Monoclinic Mg4Pt2AgPd5 from first principles

This crystal was modelled from Mg2PtPd3 (Cmmm) by replacing 16.7% of the Pd by Ag in an ordered pattern.

Method
The geometry is from r2SCAN (our DFT code, 500 eV cutoff) under symmetry constraints. Single-point runs followed with the hybrid HSE06 (our DFT code). Values from PBEsol (our DFT code) and the machine-learned potential MACE-MPA-0 follow a separate relaxation.

Computing times, on virtual CPUs of a shared AMD EPYC server
Method | k-points | One run
r2SCAN (our DFT code) | 6×6×6 | 1.8 min on 1 CPU
r2SCAN (VASP) | 6×6×6 | not given
PBEsol (our DFT code) | 6×6×6 | 85 s on 1 CPU
SCAN+rVV10 (VASP) | 6×6×6 | not given
HSE06 (our DFT code) | 6×6×6 | 68 s on 8 CPUs
HISS (our DFT code) | 6×6×6 | 70 s on 8 CPUs
MACE-MPA-0 | n/a | under 1 s on 1 CPU
One run is the wall time to compute the 12-atom cell from scratch, at fixed geometry with those k-points, plus any analysis of its bands, orbitals and charges, which differs between methods.

HSE06 tends to make a metal's bands too wide and its moments too large, so a GGA is often nearer to measurement. The density of states is a broadened average over interpolated bands, and can be 20% or more from the value at the Fermi level itself.

Structure
Monoclinic, C2/m (No. 12), with a = 7.981 Å, b = 7.761 Å, c = 6.388 Å, β = 108.2°
Mg 8j (0.079, 0.257, 0.314)
Ag 2a (0, 0, 0)
Pd 2b (0, 1/2, 0), 4i (0.163, 0, 0.661), 4i (0.332, 0, 0.337)
Pt 4e (1/4, 1/4, 0)

Properties
Property | Method and value
Formation energy (eV/atom) | r2SCAN gives −0.555, PBEsol gives −0.531, MACE-MPA-0 gives −0.560
Volume per atom (Å³) | r2SCAN gives 15.66, PBEsol gives 15.40, MACE-MPA-0 gives 16.11
Bulk modulus (GPa) | MACE-MPA-0 gives 111
Density of states within 0.4 eV of E_F (states/eV per atom) | r2SCAN gives 0.39, HSE06 gives 0.28, PBEsol gives 0.44

It has no band gap in r2SCAN. It has none in HSE06 or HISS either. The force field EAM has no result, as it relaxes the crystal to another structure.

Stability
At 0 K, MACE-MPA-0 finds no imaginary vibration at the zone centre. Its r2SCAN energy of mixing from Mg2PtPd3 and Mg2PtAg3 in the Cmmm structure is −10 meV/atom.